Relaxed structures: GeSi12C3

One point defect at a time was put into GeSi12C3: Si vacancy (site 4 of 12); Si vacancy (site 6 of 12); Si vacancy (site 9 of 12). The perfect cell has 32 atoms. Its lattice was held, and the atoms relaxed.

GeSi12C3 (P1), relaxed in r2SCAN:
32
Lattice="0 7.0387 0 1.5341 3.5193 -6.0451 -12.0976 1.7597 -0.0393" pbc="T T T"
Si -7.265 7.039 -5.928
Si -7.265 10.558 -5.928
Si -1.866 5.279 -5.631
Si -1.866 8.798 -5.631
Si -5.006 7.039 -5.412
Si -5.006 10.558 -5.412
Si -10.337 7.039 -4.891
Si -10.337 10.558 -4.891
C -1.511 3.519 -4.655
C -1.511 7.039 -4.655
C -8.423 7.039 -4.384
C -8.423 10.558 -4.384
Si 0.404 3.52 -4.202
Si 0.404 7.039 -4.202
C -4.652 3.519 -3.526
Si -7.874 5.279 -3.484
C -4.652 7.039 -3.526
Si -7.874 8.799 -3.484
Si -2.745 3.519 -3.102
Si -2.745 7.039 -3.102
Si -5.496 5.279 -2.896
Si -5.496 8.798 -2.896
Si -11.231 5.278 -2.044
Si -11.231 8.797 -2.044
Si -2.304 1.76 -1.665
Si -2.304 5.279 -1.665
Ge -9.007 5.279 -1.387
Ge -9.007 8.798 -1.387
Si -0.106 1.759 -1.047
Si -0.106 5.278 -1.047
Si -5.554 1.76 -0.466
Si -5.554 5.279 -0.466

GeSi12C3 (started in P1), relaxed in PBEsol (doubtful: it relaxed to a cell whose proportions differ from the given one's by over 8%):
{"group": "Cm", "cell": {"a": 24.079, "b": 3.492, "c": 6.243, "beta": 104.07}, "sites": [["C", "2a", 0.106, 0.5, 0.2827], ["C", "2a", 0.2712, 0.5, 0.4197], ["C", "2a", 0.388, 0.5, 0.2319], ["Ge", "2a", 0.1152, 0, 0.7741], ["Si", "2a", 0.0158, 0, 0.6644], ["Si", "2a", 0.0221, 0.5, 0.1981], ["Si", "2a", 0.1378, 0.5, 0.0293], ["Si", "2a", 0.1389, 0, 0.4244], ["Si", "2a", 0.2364, 0.5, 0.1103], ["Si", "2a", 0.2433, 0, 0.5206], ["Si", "2a", 0.2647, 0, 0.9214], ["Si", "2a", 0.3542, 0.5, 0.4887], ["Si", "2a", 0.3632, 0, 0.0735], ["Si", "2a", 0.3872, 0, 0.7298], ["Si", "2a", 0.4714, 0.5, 0.303], ["Si", "2a", 0.485, 0, 0.8279]]}

A neutral Si vacancy (site 4 of 12) in GeSi12C3 (P1), 32-atom cell, relaxed in r2SCAN (doubtful: the result may have an error that comes from the set-up or the analysis):
31
Lattice="0 7.0387 0 1.5341 3.5193 -6.0451 -12.0976 1.7597 -0.0393" pbc="T T T"
Si -7.343 10.494 -6.055
Si -7.231 7.023 -5.968
Si -1.743 5.354 -5.776
Si -1.793 8.874 -5.744
Si -4.959 7.079 -5.481
Si -5.041 10.588 -5.534
Si -10.312 7.107 -5.088
Si -10.352 10.619 -5.03
C -1.458 7.109 -4.765
C -1.459 3.607 -4.748
C -8.436 7.053 -4.457
C -8.451 10.578 -4.485
Si 0.444 7.099 -4.259
Si 0.406 3.609 -4.104
C -4.681 3.569 -3.639
C -4.608 7.109 -3.592
Si -7.891 8.818 -3.567
Si -7.996 5.293 -3.525
Si -2.763 3.612 -3.233
Si -2.654 7.143 -3.19
Si -5.531 5.326 -2.968
Si -5.492 8.849 -2.985
Si -11.299 8.903 -2.05
Si -2.061 1.92 -1.798
Si -2.215 5.354 -1.777
Ge -9.428 5.158 -1.489
Ge -9.036 8.792 -1.481
Si 0.28 2.372 -1.397
Si 0.023 5.073 -1.304
Si -5.493 1.794 -0.562
Si -5.507 5.322 -0.55

A neutral Si vacancy (site 4 of 12) in GeSi12C3 (P1), 32-atom cell, relaxed in PBEsol (doubtful: it relaxed to a cell whose proportions differ from the given one's by over 8%):
31
Lattice="0 6.9845 0 1.532 3.4922 -6.052 -12.0397 1.7461 -0.0289" pbc="T T T"
Si -7.233 7.092 -6.004
Si -7.261 10.464 -6.024
Si -1.76 5.288 -5.723
Si -1.749 8.8 -5.719
Si -4.954 7.053 -5.495
Si -4.989 10.516 -5.515
Si -10.269 7.008 -5.089
Si -10.274 10.565 -5.083
C -1.459 7.042 -4.752
C -1.46 3.553 -4.699
C -8.402 7.038 -4.475
C -8.401 10.527 -4.478
Si 0.439 7.039 -4.282
Si 0.377 3.553 -3.945
C -4.647 3.545 -3.625
Si -7.938 5.294 -3.55
C -4.585 7.047 -3.604
Si -7.849 8.78 -3.59
Si -2.755 3.552 -3.204
Si -2.655 7.045 -3.192
Si -5.493 5.3 -2.996
Si -5.457 8.782 -2.995
Si -11.243 8.791 -2.054
Si -2.108 1.835 -1.738
Si -2.116 5.273 -1.738
Ge -9.476 5.273 -1.565
Ge -8.968 8.786 -1.481
Si 0.195 2.247 -1.412
Si 0.177 4.874 -1.401
Si -5.482 1.797 -0.567
Si -5.449 5.296 -0.575

A neutral Si vacancy (site 6 of 12) in GeSi12C3 (P1), 32-atom cell, relaxed in r2SCAN (doubtful: the result may have an error that comes from the set-up or the analysis):
31
Lattice="0 7.0387 0 1.5341 3.5193 -6.0451 -12.0976 1.7597 -0.0393" pbc="T T T"
Si -7.3 6.971 -6.058
Si -7.254 10.453 -5.989
Si -1.828 5.275 -5.638
Si -1.846 8.835 -5.564
Si -5.103 6.923 -5.46
Si -4.104 8.978 -5.214
Si -10.295 7.003 -4.952
Si -10.39 10.485 -4.929
Si -5.547 4.35 -4.786
C -1.447 7.011 -4.673
C -1.425 3.565 -4.636
C -8.397 6.979 -4.492
C -8.503 10.422 -4.511
Si 0.466 3.512 -4.204
Si 0.427 6.966 -4.192
C -4.513 3.176 -3.781
C -4.406 7.478 -3.832
Si -7.777 5.149 -3.721
Si -7.892 8.718 -3.569
Si -2.701 7.095 -3.173
Si -2.734 3.489 -3.138
Si -5.485 8.763 -2.938
Si -11.125 5.338 -2.054
Si -11.298 8.727 -2.02
Si -2.251 1.768 -1.674
Si -2.513 5.293 -1.726
Ge -8.818 5.223 -1.52
Ge -9.04 8.684 -1.47
Si -0.04 1.8 -1.105
Si -0.268 5.218 -1.077
Si -5.53 1.677 -0.471

A neutral Si vacancy (site 6 of 12) in GeSi12C3 (P1), 32-atom cell, relaxed in PBEsol (doubtful: it relaxed to a cell whose proportions differ from the given one's by over 8%):
31
Lattice="0 6.9845 0 1.532 3.4922 -6.052 -12.0397 1.7461 -0.0289" pbc="T T T"
Si -7.261 6.874 -6.033
Si -7.183 10.342 -5.933
Si -1.835 5.225 -5.643
Si -1.857 8.775 -5.572
Si -5.042 6.831 -5.503
Si -4.138 8.997 -5.29
Si -10.22 6.953 -4.969
Si -10.334 10.402 -4.878
Si -5.544 4.399 -4.707
C -1.448 6.964 -4.702
C -1.42 3.537 -4.638
C -8.348 6.911 -4.465
C -8.462 10.345 -4.48
Si 0.454 3.507 -4.207
Si 0.405 6.893 -4.193
C -4.381 7.433 -3.881
C -4.484 3.184 -3.775
Si -7.736 5.11 -3.693
Si -7.829 8.652 -3.579
Si -2.688 7.061 -3.21
Si -2.713 3.465 -3.147
Si -5.439 8.699 -2.959
Si -11.041 5.353 -2.051
Si -11.225 8.621 -2.009
Si -2.239 1.754 -1.662
Si -2.524 5.275 -1.728
Ge -8.749 5.16 -1.491
Ge -8.959 8.569 -1.468
Si -0.015 1.801 -1.132
Si -0.309 5.171 -1.024
Si -5.517 1.556 -0.511

A neutral Si vacancy (site 9 of 12) in GeSi12C3 (P1), 32-atom cell, relaxed in r2SCAN:
31
Lattice="0 7.0387 0 1.5341 3.5193 -6.0451 -12.0976 1.7597 -0.0393" pbc="T T T"
Si -7.332 10.494 -5.983
Si -7.221 7.023 -5.895
Si -1.732 5.354 -5.704
Si -1.782 8.874 -5.672
Si -5.03 10.588 -5.462
Si -4.949 7.079 -5.409
Si -10.302 7.106 -5.015
Si -10.341 10.619 -4.957
C -1.449 3.607 -4.676
C -1.447 7.109 -4.693
C -8.426 7.053 -4.384
C -8.44 10.578 -4.412
Si 0.454 7.098 -4.187
Si 0.416 3.608 -4.031
C -4.67 3.569 -3.567
Si -7.986 5.293 -3.452
C -4.597 7.109 -3.52
Si -7.88 8.818 -3.495
Si -2.753 3.612 -3.161
Si -2.644 7.143 -3.118
Si -5.52 5.326 -2.896
Si -5.482 8.849 -2.912
Si -11.289 8.904 -1.978
Si -2.051 1.921 -1.726
Si -2.204 5.354 -1.705
Ge -9.418 5.159 -1.416
Ge -9.026 8.793 -1.408
Si 0.291 2.372 -1.326
Si 0.034 5.073 -1.232
Si -5.482 1.794 -0.489
Si -5.496 5.321 -0.478

A neutral Si vacancy (site 9 of 12) in GeSi12C3 (P1), 32-atom cell, relaxed in PBEsol (doubtful: it relaxed to a cell whose proportions differ from the given one's by over 8%):
31
Lattice="0 6.9845 0 1.532 3.4922 -6.052 -12.0397 1.7461 -0.0289" pbc="T T T"
Si -7.225 7.099 -5.935
Si -7.248 10.471 -5.949
Si -1.752 5.285 -5.649
Si -1.737 8.797 -5.647
Si -4.946 7.054 -5.423
Si -4.977 10.516 -5.441
Si -10.26 7.009 -5.018
Si -10.262 10.565 -5.012
C -1.449 7.04 -4.68
C -1.45 3.55 -4.626
C -8.392 7.041 -4.406
C -8.39 10.53 -4.404
Si 0.449 7.039 -4.21
Si 0.387 3.55 -3.872
C -4.636 3.545 -3.552
Si -7.928 5.297 -3.478
C -4.575 7.046 -3.533
Si -7.839 8.782 -3.518
Si -2.744 3.549 -3.131
Si -2.645 7.04 -3.12
Si -5.482 5.3 -2.924
Si -5.446 8.782 -2.922
Si -11.232 8.792 -1.983
Si -2.103 1.829 -1.664
Si -2.101 5.269 -1.665
Ge -9.465 5.286 -1.493
Ge -8.957 8.79 -1.409
Si 0.197 2.243 -1.338
Si 0.195 4.871 -1.328
Si -5.472 1.798 -0.494
Si -5.438 5.296 -0.503
